Computed properties of NbZnCu4 (F-43m)

NbZnCu4 was derived from NbPdCu4 (F-43m) by replacing Pd by Zn.

Method
r2SCAN: meta-GGA DFT (our DFT code), gave the structure
HSE06: hybrid DFT (our DFT code), relaxed for itself

Computing times, on virtual CPUs of a shared AMD EPYC server
Method | k-points | One run
r2SCAN (our DFT code) | 9×9×9 | 29 s on 1 CPU
r2SCAN+SOC (our DFT code) | 9×9×9 | 76 s on 1 CPU
MS1 (VASP) | 9×9×9 | not given
HSE06 (our DFT code) | 7×7×7 | 44 s on 4 CPUs
One run is the wall time to compute the 6-atom cell from scratch, at fixed geometry with those k-points, plus any analysis of its bands, orbitals and charges, which differs between methods.

The plasma energy is the unscreened one, from the bands' slopes on the Fermi surface, which was sampled on a fine grid of its own, and not on the k-mesh. It is not the plasmon's energy, which is shifted by transitions between bands. Among metals that have been measured, Drude fits to optical data mostly come within 10% of such values for simple and noble metals. They are up to about 40% lower for transition metals and their compounds, and lower still for strongly correlated ones. The resistivity is only the part that phonons cause in a perfect, ordered crystal, by the Boltzmann equation with harmonic phonons and no thermal expansion. In tests, half of 74 compounds measured 1.1 to 2 times r2SCAN's value, or 1.2 to 2.1 times PBEsol's, in part from their defects. A quarter measured more, carbides often several times as much, and a few about a third less than was computed. HSE06 tends to make a metal's bands too wide and its moments too large, so a GGA is often nearer to measurement.

Structure
The crystal is cubic, F-43m (No. 216), with a = 6.783 Å. Its sites are Cu 16e (0.125, 0.125, 0.625); Nb 4a (0, 0, 0); Zn 4c (1/4, 1/4, 1/4).

Properties
Property | Method and value
Formation energy (eV/atom) | r2SCAN gives 0.088, HSE06 gives 0.155
Volume per atom (Å³) | r2SCAN gives 13.00, HSE06 gives 13.32
Resistivity from phonons at 300 K (mean over directions), in μΩ cm | r2SCAN gives 46.9
Drude plasma energy (mean over directions), in eV | r2SCAN gives 3.40

It has no band gap in r2SCAN, and the states at the Fermi level are mainly Nb d. It has none in HSE06 either.

Stability
At 0 K, r2SCAN finds no imaginary vibration in a supercell of 162 atoms. In r2SCAN it is unstable against its elements.